Relaxed structures: MoMn2Ga

In MoMn2Ga, every Mo atom was replaced by Nb, Ta or Re. Each began in the structure of MoMn2Ga, and the atoms and the lattice relaxed within its symmetry.

MoMn2Ga (Fm-3m), spin-polarized, relaxed in PBEsol (our DFT code):
{"group": "Fm-3m", "cell": {"a": 5.824}, "sites": [["Ga", "4b", 0, 0, 0.5], ["Mn", "8c", 0.25, 0.25, 0.25], ["Mo", "4a", 0, 0, 0]]}

MoMn2Ga (Fm-3m), spin-polarized, relaxed in AM05 (VASP):
{"group": "Fm-3m", "cell": {"a": 5.813}, "sites": [["Ga", "4b", 0, 0, 0.5], ["Mn", "8c", 0.25, 0.25, 0.25], ["Mo", "4a", 0, 0, 0]]}

MoMn2Ga (Fm-3m), spin-polarized, relaxed in BEEF-vdW (VASP) (doubtful):
{"group": "Fm-3m", "cell": {"a": 6.081}, "sites": [["Ga", "4b", 0, 0, 0.5], ["Mn", "8c", 0.25, 0.25, 0.25], ["Mo", "4a", 0, 0, 0]]}

MoMn2Ga (Fm-3m), spin-polarized, relaxed in r2SCAN+rVV10 (our DFT code) (doubtful):
{"group": "Fm-3m", "cell": {"a": 6.102}, "sites": [["Ga", "4b", 0, 0, 0.5], ["Mn", "8c", 0.25, 0.25, 0.25], ["Mo", "4a", 0, 0, 0]]}

NbMn2Ga (Fm-3m), spin-polarized, relaxed in r2SCAN (our DFT code):
{"group": "Fm-3m", "cell": {"a": 6.21}, "sites": [["Ga", "4b", 0, 0, 0.5], ["Mn", "8c", 0.25, 0.25, 0.25], ["Nb", "4a", 0, 0, 0]]}

NbMn2Ga (Fm-3m), spin-polarized, relaxed in PBEsol (our DFT code):
{"group": "Fm-3m", "cell": {"a": 5.917}, "sites": [["Ga", "4b", 0, 0, 0.5], ["Mn", "8c", 0.25, 0.25, 0.25], ["Nb", "4a", 0, 0, 0]]}

NbMn2Ga (Fm-3m), spin-polarized, relaxed in AM05 (VASP):
{"group": "Fm-3m", "cell": {"a": 5.919}, "sites": [["Ga", "4b", 0, 0, 0.5], ["Mn", "8c", 0.25, 0.25, 0.25], ["Nb", "4a", 0, 0, 0]]}

NbMn2Ga (Fm-3m), spin-polarized, relaxed in BEEF-vdW (VASP):
{"group": "Fm-3m", "cell": {"a": 6.002}, "sites": [["Ga", "4b", 0, 0, 0.5], ["Mn", "8c", 0.25, 0.25, 0.25], ["Nb", "4a", 0, 0, 0]]}

NbMn2Ga (Fm-3m), spin-polarized, relaxed in r2SCAN+rVV10 (our DFT code):
{"group": "Fm-3m", "cell": {"a": 6.183}, "sites": [["Ga", "4b", 0, 0, 0.5], ["Mn", "8c", 0.25, 0.25, 0.25], ["Nb", "4a", 0, 0, 0]]}

TaMn2Ga (Fm-3m), spin-polarized, relaxed in r2SCAN (our DFT code):
{"group": "Fm-3m", "cell": {"a": 6.151}, "sites": [["Ga", "4b", 0, 0, 0.5], ["Mn", "8c", 0.25, 0.25, 0.25], ["Ta", "4a", 0, 0, 0]]}

TaMn2Ga (Fm-3m), spin-polarized, relaxed in AM05 (VASP):
{"group": "Fm-3m", "cell": {"a": 5.906}, "sites": [["Ga", "4b", 0, 0, 0.5], ["Mn", "8c", 0.25, 0.25, 0.25], ["Ta", "4a", 0, 0, 0]]}

TaMn2Ga (Fm-3m), spin-polarized, relaxed in BEEF-vdW (VASP):
{"group": "Fm-3m", "cell": {"a": 6.0}, "sites": [["Ga", "4b", 0, 0, 0.5], ["Mn", "8c", 0.25, 0.25, 0.25], ["Ta", "4a", 0, 0, 0]]}

TaMn2Ga (Fm-3m), spin-polarized, relaxed in r2SCAN+rVV10 (our DFT code):
{"group": "Fm-3m", "cell": {"a": 6.12}, "sites": [["Ga", "4b", 0, 0, 0.5], ["Mn", "8c", 0.25, 0.25, 0.25], ["Ta", "4a", 0, 0, 0]]}

ReMn2Ga (Fm-3m), relaxed in PBEsol (our DFT code):
{"group": "Fm-3m", "cell": {"a": 5.785}, "sites": [["Ga", "4b", 0, 0, 0.5], ["Mn", "8c", 0.25, 0.25, 0.25], ["Re", "4a", 0, 0, 0]]}

ReMn2Ga (Fm-3m), relaxed in AM05 (VASP):
{"group": "Fm-3m", "cell": {"a": 5.772}, "sites": [["Ga", "4b", 0, 0, 0.5], ["Mn", "8c", 0.25, 0.25, 0.25], ["Re", "4a", 0, 0, 0]]}

ReMn2Ga (Fm-3m), relaxed in BEEF-vdW (VASP):
{"group": "Fm-3m", "cell": {"a": 5.858}, "sites": [["Ga", "4b", 0, 0, 0.5], ["Mn", "8c", 0.25, 0.25, 0.25], ["Re", "4a", 0, 0, 0]]}

ReMn2Ga (Fm-3m), relaxed in r2SCAN+rVV10 (our DFT code):
{"group": "Fm-3m", "cell": {"a": 5.789}, "sites": [["Ga", "4b", 0, 0, 0.5], ["Mn", "8c", 0.25, 0.25, 0.25], ["Re", "4a", 0, 0, 0]]}

ReMn2Ga (Fm-3m), relaxed in vdW-DF-cx (SIESTA):
{"group": "Fm-3m", "cell": {"a": 5.817}, "sites": [["Ga", "4b", 0, 0, 0.5], ["Mn", "8c", 0.25, 0.25, 0.25], ["Re", "4a", 0, 0, 0]]}

NbMn2Ga (Fm-3m), held on the lattice of MoMn2Ga, spin-polarized, relaxed in r2SCAN (our DFT code):
{"group": "Fm-3m", "cell": {"a": 6.127}, "sites": [["Ga", "4b", 0, 0, 0.5], ["Mn", "8c", 0.25, 0.25, 0.25], ["Nb", "4a", 0, 0, 0]]}

NbMn2Ga (Fm-3m), held on the lattice of MoMn2Ga, spin-polarized, relaxed in PBEsol (our DFT code):
{"group": "Fm-3m", "cell": {"a": 5.824}, "sites": [["Ga", "4b", 0, 0, 0.5], ["Mn", "8c", 0.25, 0.25, 0.25], ["Nb", "4a", 0, 0, 0]]}

NbMn2Ga (Fm-3m), held on the lattice of MoMn2Ga, spin-polarized, relaxed in AM05 (VASP):
{"group": "Fm-3m", "cell": {"a": 5.813}, "sites": [["Ga", "4b", 0, 0, 0.5], ["Mn", "8c", 0.25, 0.25, 0.25], ["Nb", "4a", 0, 0, 0]]}

NbMn2Ga (Fm-3m), held on the lattice of MoMn2Ga, spin-polarized, relaxed in BEEF-vdW (VASP):
{"group": "Fm-3m", "cell": {"a": 6.081}, "sites": [["Ga", "4b", 0, 0, 0.5], ["Mn", "8c", 0.25, 0.25, 0.25], ["Nb", "4a", 0, 0, 0]]}

NbMn2Ga (Fm-3m), held on the lattice of MoMn2Ga, spin-polarized, relaxed in r2SCAN+rVV10 (our DFT code):
{"group": "Fm-3m", "cell": {"a": 6.102}, "sites": [["Ga", "4b", 0, 0, 0.5], ["Mn", "8c", 0.25, 0.25, 0.25], ["Nb", "4a", 0, 0, 0]]}
